Relaxed structures: Zr11TaCo2Ga4

A second Ta atom was put on Zr sites at different distances from the first, in Ta-doped Zr6CoGa2. All runs used one cell of 18 atoms, in which the atoms and the lattice relaxed.

Zr11TaCo2Ga4 (Amm2), relaxed in r2SCAN:
{"group": "Amm2", "cell": {"a": 6.725, "b": 13.451, "c": 7.766}, "sites": [["Co", "4c", 0.262, 0, 0.9935], ["Ga", "4d", 0, 0.1684, 0.4974], ["Ga", "4e", 0.5, 0.1663, 0.5015], ["Ta", "2b", 0.5, 0, 0.7509], ["Zr", "2a", 0, 0, 0.7514], ["Zr", "4c", 0.2562, 0, 0.4122], ["Zr", "4d", 0, 0.1213, 0.1225], ["Zr", "4e", 0.5, 0.1251, 0.1267], ["Zr", "8f", 0.253, 0.1999, 0.7976]]}

Zr11TaCo2Ga4 (Amm2), relaxed in PBEsol:
{"group": "Amm2", "cell": {"a": 6.626, "b": 13.33, "c": 7.695}, "sites": [["Co", "4c", 0.26, 0, 0.9944], ["Ga", "4d", 0, 0.1684, 0.4978], ["Ga", "4e", 0.5, 0.1661, 0.5014], ["Ta", "2b", 0.5, 0, 0.7487], ["Zr", "2a", 0, 0, 0.749], ["Zr", "4c", 0.2546, 0, 0.4111], ["Zr", "4d", 0, 0.1227, 0.1238], ["Zr", "4e", 0.5, 0.126, 0.1271], ["Zr", "8f", 0.2532, 0.1999, 0.7978]]}

Zr5TaCoGa2 (Cm), close pair, relaxed in r2SCAN:
{"group": "Cm", "cell": {"a": 7.72, "b": 13.391, "c": 6.675, "beta": 90.14}, "sites": [["Co", "2a", 0.005, 0, 0.5118], ["Co", "2a", 0.007, 0, 0.9884], ["Ga", "4b", 0.0038, 0.3337, 0.2446], ["Ga", "4b", 0.4991, 0.1648, 0.755], ["Ta", "2a", 0.0845, 0.5, 0.9908], ["Ta", "2a", 0.2542, 0, 0.7561], ["Zr", "2a", 0.0888, 0.5, 0.5064], ["Zr", "2a", 0.2523, 0, 0.2461], ["Zr", "4b", 0.2022, 0.2, 0.9977], ["Zr", "4b", 0.2025, 0.2006, 0.5023], ["Zr", "4b", 0.371, 0.3754, 0.7509], ["Zr", "4b", 0.3755, 0.3788, 0.2496]]}

Zr5TaCoGa2 (Cm), close pair, relaxed in PBEsol:
{"group": "Cm", "cell": {"a": 7.653, "b": 13.271, "c": 6.59, "beta": 90.12}, "sites": [["Co", "2a", 0.005, 0, 0.5102], ["Co", "2a", 0.0054, 0, 0.99], ["Ga", "4b", 0.0033, 0.3334, 0.2446], ["Ga", "4b", 0.4995, 0.1645, 0.7548], ["Ta", "2a", 0.0855, 0.5, 0.9942], ["Ta", "2a", 0.255, 0, 0.7552], ["Zr", "2a", 0.0899, 0.5, 0.5036], ["Zr", "2a", 0.2534, 0, 0.2472], ["Zr", "4b", 0.202, 0.1998, 0.997], ["Zr", "4b", 0.2028, 0.2008, 0.5031], ["Zr", "4b", 0.3709, 0.3746, 0.7506], ["Zr", "4b", 0.3744, 0.3776, 0.2496]]}

Zr5TaCoGa2 (Ama2), far pair, relaxed in r2SCAN:
{"group": "Ama2", "cell": {"a": 6.708, "b": 13.352, "c": 7.722}, "sites": [["Co", "4a", 0, 0, 0.9941], ["Ga", "4b", 0.25, 0.1644, 0.5036], ["Ga", "4b", 0.25, 0.3315, 0.9963], ["Ta", "4b", 0.25, 0.122, 0.8783], ["Zr", "4a", 0, 0, 0.6018], ["Zr", "4b", 0.25, 0.0004, 0.246], ["Zr", "4b", 0.25, 0.3741, 0.3752], ["Zr", "8c", 0.0028, 0.2957, 0.7023]]}

Zr5TaCoGa2 (Ama2), far pair, relaxed in PBEsol:
{"group": "Ama2", "cell": {"a": 6.616, "b": 13.236, "c": 7.653}, "sites": [["Co", "4a", 0, 0, 0.9947], ["Ga", "4b", 0.25, 0.1647, 0.5037], ["Ga", "4b", 0.25, 0.3317, 0.9965], ["Ta", "4b", 0.25, 0.1235, 0.8768], ["Zr", "4a", 0, 0, 0.6015], ["Zr", "4b", 0.25, 0.0003, 0.2481], ["Zr", "4b", 0.25, 0.3733, 0.3742], ["Zr", "8c", 0.0014, 0.296, 0.7022]]}
